Relaxed structures: WMoO4

In WMoO4, every Mo atom was replaced by Zr or Nb. Each began in the structure of WMoO4, and the atoms and the lattice relaxed within its symmetry.

WMoO4 (Imm2), relaxed in SOGGA (VASP):
{"group": "Imm2", "cell": {"a": 4.053, "b": 5.992, "c": 8.311}, "sites": [["Mo", "2b", 0, 0.5, 0.8872], ["O", "2a", 0, 0, 0.3846], ["O", "2b", 0, 0.5, 0.1246], ["O", "4d", 0, 0.2556, 0.7426], ["W", "2a", 0, 0, 0.6185]]}

WZrO4 (Imm2), relaxed in SOGGA (VASP):
{"group": "Imm2", "cell": {"a": 3.968, "b": 6.422, "c": 9.357}, "sites": [["O", "2a", 0, 0, 0.4276], ["O", "2b", 0, 0.5, 0.0851], ["O", "4d", 0, 0.2444, 0.7445], ["W", "2a", 0, 0, 0.6381], ["Zr", "2b", 0, 0.5, 0.8604]]}

WNbO4 (Imm2), relaxed in SOGGA (VASP):
{"group": "Imm2", "cell": {"a": 4.103, "b": 6.77, "c": 7.081}, "sites": [["Nb", "2a", 0, 0, 0.8687], ["O", "2a", 0, 0, 0.1481], ["O", "2b", 0, 0.5, 0.3548], ["O", "4d", 0, 0.2539, 0.7491], ["W", "2b", 0, 0.5, 0.6303]]}

WZrO4 (Imm2), held on the lattice of WMoO4, relaxed in PBEsol (our DFT code) (doubtful):
{"group": "Imm2", "cell": {"a": 4.057, "b": 5.992, "c": 8.322}, "sites": [["O", "2a", 0, 0, 0.3888], ["O", "2b", 0, 0.5, 0.1364], ["O", "4d", 0, 0.2601, 0.7314], ["W", "2a", 0, 0, 0.6249], ["Zr", "2b", 0, 0.5, 0.8871]]}

WZrO4 (Imm2), held on the lattice of WMoO4, relaxed in SOGGA (VASP):
{"group": "Imm2", "cell": {"a": 4.054, "b": 5.993, "c": 8.303}, "sites": [["O", "2a", 0, 0, 0.388], ["O", "2b", 0, 0.5, 0.1379], ["O", "4d", 0, 0.2617, 0.7308], ["W", "2a", 0, 0, 0.6249], ["Zr", "2b", 0, 0.5, 0.8877]]}
